Crystal record: InGaAlAs3 (Cm)

This crystal was derived from InGaAlN3 (Cm; itself made from InN by substitution) by replacing N by As.

How was it computed?
The geometry is from PBE (VASP, 520 eV cutoff) under symmetry constraints. Single-point runs followed with the hybrid HSE06@PBE (GPAW) and r2SCAN (VASP). Values from the machine-learned potential MACE-MPA-0 follow a separate relaxation.

Computing times, on virtual CPUs of a shared server
Method | k-points | One run
PBE (VASP) | 6×6×3 | not given
r2SCAN (VASP) | 6×6×3 | not given
HSE06@PBE (GPAW) | 4×4×2 | 11 min on 8 CPUs
MACE-MPA-0 | n/a | under 1 s on 1 CPU
One run is the wall time to compute the 12-atom cell from scratch, at fixed geometry with those k-points, plus any analysis of its bands, orbitals and charges, which differs between methods.

Where are the atoms?
The crystal is monoclinic (Cm). Its primitive cell in POSCAR format:
InGaAlAs3
1.0
0 -4.1535 0
7.7041 2.0767 -0.0414
-2.6557 0 9.5881
As Al Ga In
6 2 2 2
Direct
0.263 0.526 0.3864
0.9833 0.9665 0.3356
0.9308 0.8616 0.7565
0.6564 0.3128 0.6957
0.5961 0.1922 0.0693
0.3167 0.6334 0.0128
0.7222 0.4444 0.9517
0.4432 0.8865 0.8979
0.3881 0.7763 0.2691
0.1095 0.2191 0.2173
0.0524 0.1048 0.6133
0.7782 0.5565 0.5546

Al has 4 As at 2.47 to 2.53 Å; In has 4 As at 2.62 to 2.68 Å; Ga has 4 As at 2.49 to 2.53 Å.

What does the calculation predict?
Band gap (eV): PBE gives 0.25, HSE06@PBE gives 0.88, r2SCAN gives 0.68
Formation energy (eV/atom): PBE gives −0.330, MACE-MPA-0 gives −0.343
Volume per atom (Å³): PBE gives 25.53, MACE-MPA-0 gives 25.53
Bulk modulus (GPa): MACE-MPA-0 gives 62

The PBE gap is so narrow that the bands may be crossed or inverted.

What is known of its stability?
At 0 K, MACE-MPA-0 finds no imaginary vibration in a supercell of 24 atoms.